V2MoCu (Fm-3m)

This crystal was modelled from V2MoRu (Fm-3m) by replacing Ru by Cu.

How was it computed?
Structure relaxed by r2SCAN in our DFT code. Relaxed separately: the hybrid HSE06 (our DFT code).

Computing times, on virtual CPUs of a shared AMD EPYC server
Method | k-points | One run
r2SCAN (our DFT code) | 11×11×11 | 17 s on 1 CPU
r2SCAN+SOC (our DFT code) | 11×11×11 | 38 s on 1 CPU
HSE06 (our DFT code) | 9×9×9 | 21 s on 4 CPUs
One run is the wall time to compute the 4-atom cell from scratch, at fixed geometry with those k-points, plus any analysis of its bands, orbitals and charges, which differs between methods.

The plasma energy is the unscreened one, from the bands' slopes on the Fermi surface, which was sampled on a fine grid of its own, and not on the k-mesh. It is not the plasmon's energy, which is shifted by transitions between bands. Among metals that have been measured, Drude fits to optical data mostly come within 10% of such values for simple and noble metals. They are up to about 40% lower for transition metals and their compounds, and lower still for strongly correlated ones. The resistivity is only the part that phonons cause in a perfect, ordered crystal, by the Boltzmann equation with harmonic phonons and no thermal expansion. In tests, half of 74 compounds measured 1.1 to 2 times r2SCAN's value, or 1.2 to 2.1 times PBEsol's, in part from their defects. A quarter measured more, carbides often several times as much, and a few about a third less than was computed. With a mean free path under about 3 nm a real metal's resistivity begins to saturate. That is left out, and may be why PBEsol puts titanium's and vanadium's about 25% high. Vanadium's is 60% high in r2SCAN, which makes its coupling too strong. HSE06 tends to make a metal's bands too wide and its moments too large, so a GGA is often nearer to measurement.

What does the calculation predict?
Property | Method and value
Formation energy (eV/atom) | r2SCAN gives 0.103, HSE06 gives 0.178
Volume per atom (Å³) | r2SCAN gives 13.47, HSE06 gives 13.41
Resistivity from phonons at 300 K (mean over directions), in μΩ cm | r2SCAN gives 54.1
Drude plasma energy (mean over directions), in eV | r2SCAN gives 4.00

It has no band gap in r2SCAN, and the states at the Fermi level are mainly V d. It has none in HSE06 either. Local-orbital vdW-DF2 in the program SIESTA disagrees on the volume per atom, giving 14.68 Å³.

What is known of its stability?
At 0 K, r2SCAN finds no imaginary vibration in a supercell of 256 atoms, though HSE06 finds it unstable against strain. In r2SCAN it is unstable against its elements.

Where are the atoms?
The crystal is cubic, Fm-3m (No. 225), with a = 5.996 Å. Its sites are V 8c (1/4, 1/4, 1/4); Mo 4a (0, 0, 0); Cu 4b (0, 0, 1/2).